Computed properties of AgCu2In (P3m1)

The starting structure is that of Ag (P6_3/mmc), with 1/2 of the Ag replaced by Cu and 1/4 of the Ag replaced by In in one ordered arrangement.

VASP relaxed the cell in PBEsol, with PBE PAW potentials (Cu, Ag, In_d), a 500 eV cutoff, Gaussian smearing of 0.1 eV. A copy was also relaxed with the machine-learned potential MACE-MPA-0.

Computing times, on virtual CPUs of a shared server
Method | k-points | One run
PBEsol (VASP) | 15×15×5 | 94 s on 1 CPU
MACE-MPA-0 | n/a | under 1 s on 1 CPU
One run is the wall time to compute the 4-atom cell from scratch, at fixed geometry with those k-points, plus any analysis of its bands, orbitals and charges, which differs between methods.

A machine-learned potential finds that this structure, once disturbed, distorts and gains at least 116 meV per atom. The density of states is a broadened average over interpolated bands, and can be 20% or more from the value at the Fermi level itself. The Fermi velocity is from interpolated bands, which at times puts it 10 to 20% too low.

Formation energy (eV/atom): PBEsol gives 0.186, MACE-MPA-0 gives 0.187
Volume per atom (Å³): PBEsol gives 15.73, MACE-MPA-0 gives 16.95
Bulk modulus (GPa): MACE-MPA-0 gives 76
Density of states at E_F (states/eV per atom): PBEsol gives 0.28
Mean Fermi velocity (10⁵ m/s): PBEsol gives 9.3

It has no band gap in PBEsol. With 20×20×6 k-points in place of 15×15×5, PBEsol gives a density of states at E_F of 0.32 states/eV per atom.

At 0 K, MACE-MPA-0 finds it unstable, with imaginary vibration in a supercell of 64 atoms (down to 48i cm⁻¹). In PBEsol it is unstable against its elements.

The crystal is trigonal (P3m1). Its primitive cell in POSCAR format:
AgCu2In
1.0
2.9184 0 0
-1.4592 2.5274 0
0 0 8.5284
Cu Ag In
2 1 1
Direct
0 0 0.9842
0.6667 0.3333 0.773
0.3333 0.6667 0.2264
0 0 0.5164